Relaxed structures: LiSbO2

In LiSbO2, every Sb atom was replaced by As or Bi. Each began in the structure of LiSbO2, and the atoms and the lattice relaxed within its symmetry.

LiSbO2 (R-3m), unstable to distortion according to a learned potential, relaxed in PBE (ABINIT):
{"group": "R-3m", "cell": {"a": 3.378, "c": 15.758}, "sites": [["Li", "3b", 0, 0, 0.5], ["O", "6c", 0, 0, 0.2482], ["Sb", "3a", 0, 0, 0]]}

LiAsO2 (R-3m), held on the lattice of LiSbO2, relaxed in PBE (ABINIT):
{"group": "R-3m", "cell": {"a": 3.378, "c": 15.758}, "sites": [["As", "3a", 0, 0, 0], ["Li", "3b", 0, 0, 0.5], ["O", "6c", 0, 0, 0.2585]]}
